Relaxed structures from a DFT study of In on Si's site in Si3N4 (P31c)

They can include metastable forms and reference structures, such as a clean host or a free molecule. Learned potentials proposed many of the starting structures, and made any amorphous part.

A periodic cell (InN96Si71, charge -2, atomic moments summing to 0.6 μB), relaxed in r2SCAN:
168
Lattice="0 13.4278 0 11.6288 6.7139 0 -3.8763 6.7139 -11.2395" pbc="T T T"
Si 2.518 23.59 -11.225
N 5.33 13.357 -11.064
N -2.681 8.835 -11.007
N 1.253 11.331 -11.012
N -2.467 13.508 -10.978
N 1.206 15.563 -11.029
In 4.95 16.036 -11.01
N -2.616 17.998 -11.019
N 4.953 18.163 -11
N 1.428 20.115 -11.017
N 5.071 22.285 -11.013
N 2.714 9.349 -9.695
N -1.703 11.117 -9.731
N 2.859 13.139 -9.704
N -1.144 16.056 -9.704
N 2.169 17.82 -9.687
N -1.02 19.819 -9.704
N 6.723 19.834 -9.71
N 6.067 24.536 -9.706
Si 1.318 12.317 -9.593
Si -1.646 12.847 -9.618
Si 6.139 12.848 -9.6
N 0 13.431 -9.585
N 7.764 13.409 -9.608
Si 0.318 15.127 -9.598
Si 8.004 15.15 -9.611
Si -2.557 19.014 -9.608
Si 5.195 19.02 -9.601
Si 2.256 19.564 -9.589
Si 4.183 21.851 -9.584
N 6.52 15.905 -9.504
N 3.865 20.172 -9.534
N -0.005 8.952 -8.749
N 7.751 22.376 -8.741
N 3.884 15.678 -8.61
Si -1.374 9.988 -8.472
Si 7.531 20.677 -8.454
Si -0.229 7.266 -8.432
Si 1.56 9.607 -8.431
Si 3.659 13.967 -8.398
Si -2.306 16.312 -8.443
Si 2.511 16.713 -8.392
Si 6.404 23.411 -8.431
Si 5.496 16.332 -8.278
N -2.631 8.818 -8.224
N 1.212 11.296 -8.209
N -2.455 13.443 -8.213
N 5.29 13.416 -8.196
N 1.245 15.536 -8.204
N -2.668 17.999 -8.219
N 5.091 18.022 -8.166
N 1.413 20.161 -8.206
N 5.117 22.271 -8.201
N -1.034 7.021 -6.896
N 2.174 9.026 -6.898
N -1.169 10.796 -6.918
N 6.594 10.805 -6.898
N 2.834 13.709 -6.882
N -1.688 15.739 -6.913
N 2.701 17.546 -6.872
N 6.723 20.447 -6.906
Si 2.238 7.291 -6.782
Si 0.3 11.718 -6.794
Si 8.066 11.725 -6.799
N -0.007 13.422 -6.781
N 7.746 13.422 -6.793
Si -1.638 14.003 -6.8
Si 6.116 13.989 -6.77
Si 1.309 14.542 -6.779
Si 9.058 14.551 -6.807
N 6.027 15.72 -6.757
Si 4.186 18.452 -6.764
N 3.87 20.151 -6.755
Si 5.195 21.264 -6.789
N 3.871 11.177 -5.931
N 0 17.909 -5.948
N 7.74 17.892 -5.911
Si -0.228 6.165 -5.617
Si 2.517 10.148 -5.623
Si 5.449 10.533 -5.621
Si 3.646 12.859 -5.606
Si -1.351 16.873 -5.644
Si 9.32 17.227 -5.641
Si 1.561 17.251 -5.602
Si 7.518 19.586 -5.63
Si 6.391 16.869 -5.546
N 1.416 6.692 -5.394
N 5.089 8.846 -5.401
N 1.239 11.309 -5.408
N 9.001 11.319 -5.42
N 5.29 13.375 -5.392
N 8.943 15.548 -5.407
N 1.206 15.559 -5.4
N 5.105 18.026 -5.371
N 9.166 20.106 -5.42
N -1.161 2.623 -4.136
N -1.032 6.4 -4.084
N 2.72 9.323 -4.099
N 6.063 11.103 -4.09
N 2.837 13.111 -4.08
N 2.17 17.825 -4.071
N 9.979 17.785 -4.13
N 6.7 19.842 -4.107
Si 2.233 6.133 -3.961
N 3.864 6.713 -3.964
Si 4.194 8.409 -3.978
Si 1.303 12.296 -3.976
Si 9.065 12.29 -3.978
Si 6.117 12.837 -3.964
N -0.02 13.416 -3.982
N 7.746 13.42 -3.986
Si 0.296 15.126 -3.973
Si 8.065 15.121 -3.968
N 6.602 16.057 -4.028
Si 5.179 19.024 -3.959
Si 9.987 19.514 -4.015
N 0.008 8.931 -3.136
N 7.758 8.925 -3.141
N 3.873 15.666 -3.139
Si -0.23 7.247 -2.788
Si 7.535 7.232 -2.824
Si 1.578 9.577 -2.819
Si 9.355 9.582 -2.819
Si 6.421 9.973 -2.817
Si 3.637 13.985 -2.804
Si 5.431 16.326 -2.783
Si 2.515 16.693 -2.789
Si 10.291 16.683 -2.825
N 1.425 6.75 -2.584
N 5.126 8.82 -2.595
N 1.215 11.262 -2.606
N 8.926 11.275 -2.611
N 5.284 13.455 -2.592
N 1.259 15.506 -2.607
N 9.001 15.551 -2.598
N 5.081 18.013 -2.577
N 9.115 19.975 -2.627
N 10.024 8.832 -1.479
N 2.74 4.043 -1.261
N 6.711 6.99 -1.294
Si 10.033 7.177 -1.29
N 2.209 9.03 -1.289
N 6.569 10.845 -1.313
N 2.844 13.737 -1.269
N 10.592 13.768 -1.267
N 10.481 17.492 -1.282
Si 4.165 4.997 -1.151
N 3.868 6.707 -1.157
Si 5.187 7.824 -1.172
Si 0.338 11.678 -1.17
Si 8.061 11.787 -1.18
N 0.032 13.355 -1.19
N 7.73 13.488 -1.214
Si 6.107 14.023 -1.167
Si 9.073 14.565 -1.164
N 6.024 15.754 -1.25
Si 2.233 7.293 -1.14
Si 1.288 14.553 -1.147
N 0.054 4.554 -0.489
N 3.885 11.191 -0.313
N 7.752 17.898 -0.305
Si 1.449 3.839 -0.042
Si 7.535 6.159 -0.009
Si 2.546 10.144 -0.005
Si 5.462 10.541 -0.007
Si 11.408 12.803 -0.028
Si 3.658 12.879 -0.001
Si 9.328 17.249 0

A periodic cell (InN48Si35, charge +1), relaxed in HSE06:
84
Lattice="3.8763 -6.7139 5.6197 -7.7525 0 5.6197 -3.8763 -6.7139 -5.6197" pbc="T T T"
N -3.854 -6.685 -4.007
N -2.668 -8.846 -2.634
N -6.34 -6.674 -2.588
N -2.627 -4.552 -2.603
N -1.731 -11.248 -1.429
N -1.166 -6.457 -1.316
N -8.767 -6.332 -1.278
N -4.913 -9.385 -1.225
Si -3.518 -8.319 -1.233
N -3.928 -6.656 -1.2
Si -2.624 -5.528 -1.197
N -1.145 -2.605 -1.248
Si -5.548 -6.116 -1.147
N -5.637 -4.385 -1.128
Si -6.167 -9.586 -0.008
Si -0.879 -7.564 -0.042
Si -7.988 -7.258 -0.013
Si -2.288 -2.878 0.024
N -2.429 -8.55 0.135
Si -5.208 -3.249 0.092
N -6.346 -6.757 0.215
N -2.693 -4.555 0.222
In -2.679 -10.799 0.325
N -5.507 -9.017 1.512
N -8.779 -7.008 1.516
N -1.669 -2.277 1.549
Si 0.294 -11.668 1.636
Si -10.305 -7.818 1.611
Si -5.529 -7.278 1.638
N -1.117 -6.966 1.558
N -5.022 -4.073 1.598
Si -1.606 -0.539 1.646
N -1.156 -10.84 1.747
Si -2.611 -7.772 1.73
N -3.921 -6.674 1.678
Si -3.557 -4.985 1.668
N -3.804 -11.149 2.36
N 0.008 -4.482 2.417
N -7.738 -4.519 2.578
Si -4.095 -12.865 2.803
Si -5.201 -10.138 2.793
Si -7.999 -6.2 2.84
Si -0.208 -6.164 2.767
Si 1.574 -3.832 2.753
Si -1.302 -3.436 2.796
Si -6.178 -3.854 2.859
Si -9.058 -3.461 2.854
N -6.47 -11.297 2.996
Si -2.217 -10.495 2.972
N 1.382 -6.832 2.971
N -6.356 -6.729 3.023
N -2.604 -4.565 3.036
N -6.523 -2.155 3.042
N -2.655 -8.829 3.06
N -4.913 -9.424 4.342
N -0.991 -6.364 4.338
Si 2.26 -6.225 4.332
Si -6.458 -12.257 4.443
N -3.847 -6.705 4.447
Si -5.507 -6.208 4.425
Si -2.54 -5.571 4.445
N -5.571 -4.462 4.384
Si -3.527 -8.4 4.487
Si -7.41 -1.71 4.458
N 0.016 -8.938 5.343
N -3.857 -2.232 5.277
N -7.116 -8.258 5.37
Si -6.045 -9.591 5.646
Si -0.232 -7.26 5.616
Si -5.199 -3.286 5.603
N -6.275 -7.073 5.737
N -6.627 -11.197 5.793
N 1.415 -6.657 5.831
N -2.639 -4.561 5.835
N -6.464 -2.11 5.823
N -2.589 -8.785 5.865
N -5.018 -4.103 7.121
N -5.395 -9.098 7.168
N -1.027 -6.987 7.153
Si -3.55 -5.009 7.246
Si -2.551 -7.824 7.295
Si -5.474 -7.389 7.256
N -3.876 -6.705 7.272
N -3.851 -6.728 10.049

A periodic cell (InN48Si35, charge -1), relaxed in HSE06:
84
Lattice="3.8763 -6.7139 5.6197 -7.7525 0 5.6197 -3.8763 -6.7139 -5.6197" pbc="T T T"
N -3.851 -6.75 -3.978
N -2.693 -8.89 -2.597
N -6.344 -6.695 -2.578
N -2.56 -4.615 -2.583
N -5.058 -9.329 -1.305
N -8.791 -6.394 -1.262
N -1.023 -6.383 -1.259
N -1.148 -2.629 -1.271
Si -3.608 -8.375 -1.186
N -3.9 -6.66 -1.209
Si -5.527 -6.108 -1.155
Si -2.552 -5.579 -1.151
N -5.651 -4.384 -1.178
In -1.368 -10.08 -0.049
Si -6.175 -9.589 -0.002
Si -7.976 -7.257 0.007
Si -0.179 -7.223 0.005
Si -5.234 -3.249 0.033
Si -2.306 -2.879 0.002
N -2.829 -8.691 0.244
N -6.333 -6.74 0.23
N -2.682 -4.562 0.229
N -5.589 -9.02 1.547
N -8.773 -7.03 1.548
N -1.053 -7.019 1.516
N -1.689 -2.305 1.53
Si -10.298 -7.865 1.649
Si -2.6 -7.804 1.638
N -5.022 -4.055 1.553
Si -1.624 -0.563 1.648
Si 0.333 -11.758 1.7
Si -5.516 -7.284 1.661
N -3.909 -6.667 1.694
Si -3.572 -4.99 1.659
N -1.127 -10.948 1.781
N -0.04 -4.511 2.425
N -3.873 -11.18 2.505
N -7.728 -4.48 2.494
Si 1.532 -3.872 2.717
Si -4.101 -12.86 2.824
Si -5.22 -10.151 2.816
Si -7.977 -6.159 2.83
Si -0.235 -6.2 2.796
Si -6.171 -3.818 2.806
Si -9.069 -3.44 2.806
Si -1.352 -3.448 2.793
Si -2.306 -10.535 2.884
N -6.504 -11.311 3.032
N -2.657 -8.829 3.035
N 1.346 -6.877 3.012
N -6.332 -6.682 3.049
N -2.635 -4.591 3.039
N -6.543 -2.137 3.028
N 2.179 -4.624 4.067
N -4.976 -9.364 4.349
N -1.029 -6.398 4.347
N -5.539 -4.385 4.318
Si 2.224 -6.259 4.368
Si -6.463 -12.304 4.462
Si -3.544 -8.405 4.456
N -3.871 -6.704 4.476
Si -5.496 -6.114 4.463
Si -2.557 -5.579 4.462
Si -7.423 -1.72 4.461
N -7.574 -8.804 5.211
N -0.004 -8.945 5.316
N -3.863 -2.218 5.286
Si -6.147 -9.592 5.611
Si -0.226 -7.259 5.628
Si -5.196 -3.262 5.582
N -6.583 -11.282 5.847
N 1.428 -6.752 5.827
N -2.666 -4.563 5.845
N -6.481 -2.126 5.832
N -2.615 -8.786 5.853
N -6.309 -6.621 5.881
N -5.491 -9.044 7.13
N -5.034 -4.074 7.091
Si -5.508 -7.31 7.245
N -1.029 -7.001 7.163
Si -2.563 -7.811 7.279
N -3.884 -6.696 7.291
Si -3.577 -4.992 7.271
N -3.873 -6.755 10.076

A periodic cell (InN48Si35, charge -2, net moment 1 μB), relaxed in HSE06:
84
Lattice="3.8763 -6.7139 5.6197 -7.7525 0 5.6197 -3.8763 -6.7139 -5.6197" pbc="T T T"
N -3.848 -6.709 -3.999
N -2.687 -8.848 -2.614
N -6.333 -6.688 -2.584
N -2.612 -4.562 -2.615
N -1.59 -11.287 -1.476
N -5.042 -9.266 -1.315
N -8.777 -6.394 -1.259
N -1.028 -6.35 -1.28
N -1.137 -2.623 -1.293
Si -3.553 -8.326 -1.189
N -3.881 -6.626 -1.219
Si -5.507 -6.104 -1.159
Si -2.545 -5.537 -1.187
N -5.609 -4.374 -1.141
Si -6.149 -9.574 -0.007
Si -7.959 -7.251 0.008
Si -0.215 -7.31 -0.037
Si -2.284 -2.862 -0.006
Si -5.211 -3.23 0.064
In -2.778 -10.793 0.227
N -2.788 -8.671 0.231
N -6.311 -6.739 0.223
N -2.669 -4.54 0.217
N -8.756 -7.018 1.538
N -1.037 -6.984 1.506
N -1.66 -2.295 1.522
Si 0.271 -11.683 1.629
N -5.567 -9.012 1.55
Si -10.296 -7.83 1.637
Si -2.551 -7.808 1.63
N -4.999 -4.045 1.573
Si -1.599 -0.554 1.641
N -1.218 -10.933 1.733
Si -5.485 -7.269 1.659
N -3.876 -6.657 1.696
Si -3.538 -4.982 1.656
N -7.732 -4.46 2.484
N 0.026 -4.477 2.487
N -3.847 -11.151 2.591
Si -4.092 -12.85 2.842
Si -5.222 -10.123 2.848
Si -0.207 -6.178 2.776
Si -7.97 -6.144 2.823
Si -6.17 -3.815 2.813
Si 1.62 -3.827 2.8
Si -9.092 -3.42 2.763
Si -1.302 -3.422 2.8
N -6.467 -11.325 3.015
Si -2.25 -10.494 2.951
N 1.375 -6.854 2.999
N -6.315 -6.646 3.028
N -2.594 -4.57 3.03
N -6.52 -2.127 3.018
N -2.645 -8.805 3.06
N -1.024 -6.41 4.324
Si 2.286 -6.23 4.325
N -5.54 -4.37 4.332
N -5.002 -9.33 4.362
Si -2.542 -5.572 4.447
Si -7.407 -1.722 4.447
Si -6.453 -12.283 4.47
Si -3.562 -8.389 4.469
N -3.869 -6.682 4.476
Si -5.506 -6.106 4.471
N -7.682 -8.85 5.151
N 0.013 -8.926 5.33
N -3.847 -2.213 5.292
Si -6.284 -9.567 5.576
Si -0.209 -7.237 5.613
Si -5.187 -3.252 5.602
N -6.545 -11.285 5.844
N 1.465 -6.761 5.797
N -2.654 -4.55 5.828
N -6.468 -2.108 5.826
N -2.603 -8.773 5.856
N -6.333 -6.616 5.865
N -5.525 -9.029 7.099
N -5.001 -4.051 7.118
Si -5.518 -7.305 7.211
N -1.01 -6.973 7.157
Si -2.552 -7.792 7.275
N -3.88 -6.687 7.273
Si -3.554 -4.985 7.262
N -3.835 -6.76 10.049

A periodic cell (InN48Si35, charge -3), relaxed in HSE06:
84
Lattice="3.8763 -6.7139 5.6197 -7.7525 0 5.6197 -3.8763 -6.7139 -5.6197" pbc="T T T"
N -3.837 -6.712 -3.999
N -2.681 -8.845 -2.611
N -6.333 -6.692 -2.589
N -2.615 -4.556 -2.628
N -1.535 -11.28 -1.47
N -5.062 -9.213 -1.334
N -1.022 -6.332 -1.285
N -1.13 -2.631 -1.296
Si -3.536 -8.32 -1.179
N -3.874 -6.617 -1.225
N -8.787 -6.42 -1.25
Si -5.498 -6.098 -1.169
Si -2.546 -5.523 -1.195
N -5.578 -4.367 -1.154
Si -6.125 -9.588 -0.005
Si -7.95 -7.26 0.01
Si -0.221 -7.3 -0.038
Si -2.285 -2.839 -0.006
Si -5.205 -3.226 0.055
In -3.09 -10.894 0.204
N -2.763 -8.677 0.221
N -6.305 -6.731 0.22
N -2.667 -4.527 0.212
N -8.748 -7.024 1.54
N -1.036 -6.98 1.502
N -1.646 -2.305 1.526
Si 0.244 -11.674 1.616
N -5.562 -9.014 1.56
Si -10.29 -7.834 1.639
Si -2.547 -7.825 1.613
N -4.996 -4.043 1.571
Si -1.587 -0.562 1.639
N -1.248 -10.958 1.696
Si -5.477 -7.268 1.654
N -3.869 -6.654 1.696
Si -3.532 -4.978 1.652
N -7.731 -4.457 2.473
N 0.037 -4.479 2.526
N -3.853 -11.153 2.716
Si -0.21 -6.186 2.781
Si -7.966 -6.141 2.817
Si -6.167 -3.813 2.809
Si 1.643 -3.828 2.836
Si -9.094 -3.419 2.759
Si -1.293 -3.416 2.811
Si -4.092 -12.848 2.86
Si -2.243 -10.501 2.923
Si -5.217 -10.122 2.869
N -6.462 -11.326 3.014
N 1.377 -6.847 3.01
N -6.311 -6.64 3.024
N -2.588 -4.567 3.03
N -6.517 -2.127 3.013
N -2.65 -8.81 3.053
N -1.06 -6.467 4.295
Si 2.306 -6.206 4.335
N -5.542 -4.368 4.33
N -5.014 -9.299 4.367
Si -2.545 -5.581 4.441
Si -7.403 -1.724 4.445
Si -6.453 -12.282 4.473
Si -3.557 -8.388 4.464
N -3.875 -6.684 4.474
Si -5.506 -6.104 4.472
N -7.671 -8.83 5.138
N 0.009 -8.911 5.342
N -3.833 -2.221 5.301
Si -6.286 -9.557 5.577
Si -0.195 -7.2 5.615
Si -5.178 -3.253 5.606
N -6.538 -11.277 5.843
N 1.509 -6.84 5.772
N -2.686 -4.556 5.815
N -6.461 -2.108 5.822
N -2.607 -8.778 5.857
N -6.333 -6.606 5.87
N -5.531 -9.02 7.104
N -5.003 -4.047 7.122
Si -5.521 -7.296 7.219
N -1.006 -6.967 7.164
Si -2.547 -7.789 7.271
N -3.879 -6.687 7.273
Si -3.56 -4.982 7.268
N -3.822 -6.765 10.048

A periodic cell (InN48Si35, net moment 1 μB), relaxed in HSE06:
84
Lattice="3.8763 -6.7139 5.6197 -7.7525 0 5.6197 -3.8763 -6.7139 -5.6197" pbc="T T T"
N -3.853 -6.75 -3.977
N -2.682 -8.891 -2.597
N -6.34 -6.689 -2.58
N -2.553 -4.622 -2.578
N -5.052 -9.334 -1.305
N -8.79 -6.392 -1.266
N -1.026 -6.398 -1.27
N -1.15 -2.627 -1.264
Si -3.612 -8.373 -1.198
N -3.904 -6.662 -1.21
Si -5.53 -6.111 -1.152
N -5.648 -4.386 -1.172
Si -2.565 -5.582 -1.148
In -1.466 -10.149 -0.034
Si -6.175 -9.589 -0.007
Si -7.977 -7.259 0.002
Si -0.191 -7.128 0.033
Si -5.235 -3.247 0.035
Si -2.309 -2.881 0.008
N -2.812 -8.671 0.232
N -6.337 -6.738 0.232
N -2.675 -4.568 0.232
N -5.583 -9.02 1.541
N -8.776 -7.028 1.543
N -1.043 -7.033 1.53
N -1.689 -2.308 1.532
Si -10.299 -7.867 1.644
Si -2.613 -7.805 1.644
N -5.023 -4.055 1.552
Si -1.625 -0.568 1.649
Si 0.341 -11.768 1.708
Si -5.519 -7.285 1.656
N -3.911 -6.666 1.695
Si -3.574 -4.987 1.661
N -1.102 -10.916 1.799
N -0.038 -4.516 2.426
N -3.869 -11.178 2.509
N -7.728 -4.477 2.492
Si 1.534 -3.872 2.7
Si -4.098 -12.864 2.822
Si -5.222 -10.157 2.798
Si -7.976 -6.157 2.812
Si -0.232 -6.196 2.821
Si -6.17 -3.81 2.802
Si -1.353 -3.45 2.793
Si -9.065 -3.444 2.828
Si -2.304 -10.534 2.902
N -6.511 -11.303 3.035
N -2.669 -8.83 3.036
N 1.345 -6.881 3.012
N -2.633 -4.596 3.038
N -6.55 -2.134 3.025
N -6.343 -6.703 3.056
N 2.207 -4.634 4.04
N -5.009 -9.339 4.335
N -5.542 -4.383 4.311
N -1.032 -6.4 4.355
Si 2.231 -6.272 4.366
Si -6.462 -12.315 4.452
Si -3.544 -8.391 4.457
N -3.876 -6.699 4.476
Si -5.495 -6.104 4.452
Si -2.557 -5.576 4.464
Si -7.421 -1.724 4.463
N -0.005 -8.944 5.319
N -7.589 -8.813 5.321
N -3.862 -2.218 5.28
Si -6.075 -9.651 5.637
Si -0.222 -7.258 5.632
Si -5.195 -3.26 5.576
N -6.578 -11.294 5.848
N 1.43 -6.741 5.828
N -2.663 -4.562 5.846
N -6.482 -2.129 5.831
N -2.627 -8.79 5.853
N -6.309 -6.62 5.875
N -5.513 -9.044 7.14
N -5.035 -4.079 7.08
Si -5.504 -7.297 7.249
N -1.029 -6.999 7.162
Si -2.561 -7.809 7.279
N -3.885 -6.696 7.288
Si -3.578 -4.99 7.266
N -3.869 -6.76 10.076

A periodic cell (InN48Si35, net moment 1 μB), relaxed in HSE06:
84
Lattice="3.8763 -6.7139 5.6197 -7.7525 0 5.6197 -3.8763 -6.7139 -5.6197" pbc="T T T"
N -3.851 -6.749 -3.967
N -2.69 -8.89 -2.595
N -6.343 -6.69 -2.578
N -2.56 -4.614 -2.582
N -5.056 -9.333 -1.303
N -8.79 -6.392 -1.261
N -1.021 -6.385 -1.26
N -1.149 -2.63 -1.269
Si -3.612 -8.384 -1.195
N -3.898 -6.659 -1.215
Si -5.537 -6.101 -1.153
N -5.651 -4.382 -1.18
Si -2.541 -5.572 -1.15
In -1.363 -10.089 -0.055
Si -6.177 -9.591 -0.003
Si -7.975 -7.259 0.005
Si -0.181 -7.214 0.007
Si -5.233 -3.248 0.033
Si -2.309 -2.878 0.002
N -2.816 -8.681 0.24
N -6.329 -6.743 0.229
N -2.684 -4.564 0.23
N -5.586 -9.024 1.544
N -8.77 -7.028 1.547
N -1.048 -7.019 1.517
N -1.691 -2.306 1.531
Si -10.285 -7.869 1.65
Si -2.585 -7.804 1.647
N -5.025 -4.056 1.552
Si -1.636 -0.57 1.649
Si 0.333 -11.747 1.704
Si -5.526 -7.294 1.661
N -3.907 -6.672 1.692
Si -3.574 -4.978 1.661
N -1.128 -10.941 1.778
N -0.041 -4.51 2.422
N -3.876 -11.18 2.502
N -7.729 -4.479 2.492
Si 1.531 -3.876 2.711
Si -4.103 -12.859 2.823
Si -5.223 -10.153 2.813
Si -7.975 -6.157 2.826
Si -0.234 -6.195 2.801
Si -6.173 -3.817 2.806
Si -1.354 -3.451 2.791
Si -9.065 -3.439 2.808
Si -2.311 -10.538 2.884
N -6.509 -11.309 3.036
N -2.663 -8.831 3.034
N 1.346 -6.876 3.012
N -6.331 -6.683 3.048
N -2.636 -4.595 3.041
N -6.546 -2.136 3.03
N 2.183 -4.624 4.062
N -4.98 -9.364 4.348
N -1.029 -6.399 4.347
N -5.542 -4.385 4.317
Si 2.217 -6.257 4.37
Si -6.455 -12.302 4.462
Si -3.545 -8.41 4.459
N -3.871 -6.703 4.471
Si -5.501 -6.108 4.46
Si -2.55 -5.576 4.466
Si -7.424 -1.73 4.465
N -7.569 -8.799 5.198
N -0.004 -8.944 5.314
N -3.863 -2.218 5.283
Si -6.139 -9.595 5.614
Si -0.227 -7.26 5.627
Si -5.195 -3.262 5.579
N -6.588 -11.28 5.848
N 1.428 -6.752 5.827
N -2.667 -4.564 5.849
N -6.481 -2.125 5.836
N -2.616 -8.784 5.853
N -6.306 -6.63 5.878
N -5.494 -9.046 7.132
N -5.037 -4.075 7.087
Si -5.513 -7.316 7.248
N -1.028 -7.001 7.164
Si -2.555 -7.815 7.282
N -3.886 -6.697 7.296
Si -3.58 -4.985 7.273
N -3.872 -6.755 10.088

A periodic cell (InN48Si35, charge -5), relaxed in HSE06:
84
Lattice="3.8763 -6.7139 5.6197 -7.7525 0 5.6197 -3.8763 -6.7139 -5.6197" pbc="T T T"
N -3.774 -6.739 -3.97
N -2.618 -8.85 -2.599
N -6.306 -6.665 -2.617
N -2.597 -4.555 -2.641
N -5.09 -9.03 -1.456
N -1.669 -11.306 -1.35
N -1.02 -6.318 -1.286
N -1.102 -2.639 -1.315
Si -3.527 -8.307 -1.197
N -3.841 -6.586 -1.21
N -8.729 -6.426 -1.243
Si -5.48 -6.088 -1.176
Si -2.536 -5.47 -1.177
N -5.597 -4.352 -1.17
Si -5.85 -9.765 0.017
Si -7.885 -7.328 -0.001
Si -0.228 -7.306 -0.048
Si -5.2 -3.188 0.035
Si -2.303 -2.648 -0.023
In -3.521 -11.093 0.204
N -2.821 -8.741 0.225
N -6.28 -6.704 0.221
N -2.683 -4.435 0.185
N -8.705 -7.041 1.529
N -1.047 -6.996 1.483
N -1.612 -2.354 1.546
Si 0.252 -11.697 1.617
N -5.596 -8.975 1.628
Si -10.233 -7.863 1.638
Si -2.574 -7.843 1.585
Si -3.524 -4.943 1.616
N -5.005 -4.036 1.553
N -1.236 -10.996 1.686
Si -5.475 -7.255 1.656
N -3.862 -6.633 1.68
Si -1.513 -0.63 1.678
N -7.725 -4.46 2.455
N -3.867 -11.158 2.633
N 0.01 -4.493 2.577
Si -4.079 -12.873 2.831
Si -0.25 -6.205 2.801
Si -7.968 -6.136 2.807
Si -6.156 -3.831 2.812
Si -9.081 -3.421 2.759
Si -1.315 -3.417 2.839
Si -2.242 -10.513 2.88
Si -5.236 -10.121 2.865
Si 1.618 -3.849 2.904
N -6.469 -11.348 3.012
N -2.671 -8.829 3.031
N 1.356 -6.851 3.021
N -6.317 -6.616 3.025
N -2.629 -4.554 3.033
N -6.518 -2.159 3.021
N -1.168 -6.523 4.243
N -5.54 -4.377 4.343
N -5.012 -9.361 4.386
N -3.931 -6.736 4.449
Si 2.307 -6.24 4.376
Si -2.613 -5.618 4.414
Si -6.406 -12.311 4.47
Si -3.569 -8.421 4.455
Si -5.528 -6.109 4.481
Si -7.376 -1.737 4.456
N -7.664 -8.832 5.114
N -0.041 -8.82 5.348
N -3.719 -2.28 5.343
Si -6.297 -9.583 5.576
Si -5.076 -3.284 5.631
N 1.709 -7.177 5.718
Si -0.127 -6.98 5.667
N -6.532 -11.3 5.837
N -2.87 -4.644 5.799
N -6.391 -2.121 5.812
N -2.659 -8.809 5.864
N -6.356 -6.61 5.88
N -5.563 -9.036 7.101
Si -5.556 -7.315 7.233
N -1.054 -7.021 7.22
N -5.039 -4.078 7.183
Si -2.572 -7.828 7.275
N -3.919 -6.739 7.299
Si -3.608 -5.034 7.286
N -3.785 -6.766 10.027

A periodic cell (InN48Si35, charge -4, net moment 1 μB), relaxed in HSE06:
84
Lattice="3.8763 -6.7139 5.6197 -7.7525 0 5.6197 -3.8763 -6.7139 -5.6197" pbc="T T T"
N -3.799 -6.73 -3.983
N -2.648 -8.855 -2.608
N -6.314 -6.687 -2.599
N -2.618 -4.557 -2.636
N -1.63 -11.293 -1.396
N -5.073 -9.141 -1.401
N -1.025 -6.33 -1.287
N -1.123 -2.638 -1.304
Si -3.53 -8.328 -1.19
N -3.855 -6.615 -1.214
N -8.752 -6.431 -1.241
Si -5.485 -6.097 -1.17
Si -2.546 -5.502 -1.189
N -5.573 -4.361 -1.16
Si -5.99 -9.686 0.014
Si -7.912 -7.304 0.007
Si -0.225 -7.31 -0.048
Si -5.196 -3.199 0.047
Si -2.308 -2.753 -0.015
In -3.327 -11.012 0.221
N -2.812 -8.743 0.23
N -6.289 -6.722 0.222
N -2.684 -4.482 0.194
N -8.721 -7.04 1.536
N -1.044 -6.999 1.485
N -1.628 -2.335 1.534
Si 0.237 -11.689 1.611
N -5.583 -8.998 1.604
Si -10.257 -7.853 1.639
Si -2.562 -7.847 1.596
Si -3.534 -4.969 1.63
N -5.004 -4.045 1.561
N -1.264 -10.994 1.68
Si -5.477 -7.266 1.658
N -3.865 -6.653 1.683
Si -1.541 -0.604 1.657
N -7.734 -4.463 2.467
N 0.021 -4.495 2.538
N -3.859 -11.161 2.687
Si -4.082 -12.868 2.849
Si -0.23 -6.205 2.784
Si -7.968 -6.142 2.812
Si -6.165 -3.829 2.811
Si -9.094 -3.424 2.76
Si -1.308 -3.429 2.813
Si -2.241 -10.513 2.909
Si -5.228 -10.128 2.873
Si 1.626 -3.848 2.868
N -6.467 -11.344 3.014
N -2.661 -8.826 3.043
N 1.37 -6.85 3.01
N -6.314 -6.626 3.025
N -2.613 -4.569 3.026
N -6.524 -2.152 3.021
N -1.119 -6.507 4.256
N -5.539 -4.377 4.338
N -5.016 -9.335 4.381
Si 2.313 -6.226 4.351
Si -2.579 -5.612 4.418
Si -6.424 -12.305 4.472
Si -3.565 -8.411 4.461
N -3.905 -6.717 4.459
Si -5.518 -6.111 4.477
Si -7.394 -1.736 4.453
N -7.674 -8.838 5.12
N -3.762 -2.264 5.334
N -0.018 -8.843 5.36
Si -6.298 -9.575 5.575
Si -5.125 -3.274 5.621
Si -0.153 -7.044 5.653
N 1.634 -7.015 5.742
N -6.54 -11.294 5.838
N -2.77 -4.617 5.806
N -6.421 -2.119 5.816
N -2.64 -8.801 5.863
N -6.347 -6.614 5.872
N -5.554 -9.035 7.101
Si -5.54 -7.313 7.223
N -1.035 -7.002 7.206
N -5.019 -4.072 7.154
Si -2.561 -7.819 7.276
N -3.901 -6.723 7.283
Si -3.583 -5.02 7.275
N -3.798 -6.769 10.031
